SrCu2Cd (R-3m)

SrCu2Cd was derived from SrCu2Sn (R-3m) by replacing Sn by Cd.

r2SCAN: meta-GGA DFT (our DFT code), gave the structure
PBEsol: plane-wave DFT (our DFT code), relaxed for itself

Computing times, on virtual CPUs of a shared AMD EPYC server
Method | k-points | One run
r2SCAN (our DFT code) | 10×10×10 | 48 s on 1 CPU
PBEsol (our DFT code) | 10×10×10 | 36 s on 1 CPU
SCAN (VASP) | 10×10×10 | not given
HSE06 (our DFT code) | 8×8×8 | 51 s on 6 CPUs
One run is the wall time to compute the 4-atom cell from scratch, at fixed geometry with those k-points, plus any analysis of its bands, orbitals and charges, which differs between methods.

The plasma energy is the unscreened one, from the bands' slopes on the Fermi surface, which was sampled on a fine grid of its own, and not on the k-mesh. It is not the plasmon's energy, which is shifted by transitions between bands. Among metals that have been measured, Drude fits to optical data mostly come within 10% of such values for simple and noble metals. They are up to about 40% lower for transition metals and their compounds, and lower still for strongly correlated ones. The mean over directions is a root mean square, and can be far from the value in any one direction: here the values in the basal plane and along c differ by a factor of up to 1.8. The resistivity is only the part that phonons cause in a perfect, ordered crystal, by the Boltzmann equation with harmonic phonons and no thermal expansion. In tests, half of 74 compounds measured 1.1 to 2 times r2SCAN's value, or 1.2 to 2.1 times PBEsol's, in part from their defects. A quarter measured more, carbides often several times as much, and a few about a third less than was computed. The mean over directions is the inverse of the mean conductivity, and is near a polycrystal's value.

The crystal is trigonal, R-3m (No. 166, hexagonal axes), with a = 4.479 Å, c = 15.701 Å. Its sites are Cu 6c (0, 0, 0.1905); Sr 3a (0, 0, 0); Cd 3b (0, 0, 1/2).

Formation energy (eV/atom): r2SCAN gives −0.102, PBEsol gives −0.078
Volume per atom (Å³): r2SCAN gives 22.73, PBEsol gives 22.03
Resistivity from phonons at 300 K (mean over directions), in μΩ cm: r2SCAN gives 11.0, PBEsol gives 9.9
Drude plasma energy (mean over directions), in eV: r2SCAN gives 5.96, PBEsol gives 5.89

It has no band gap in r2SCAN. It has none in HSE06 either.

At 0 K, r2SCAN finds no imaginary vibration in a supercell of 256 atoms.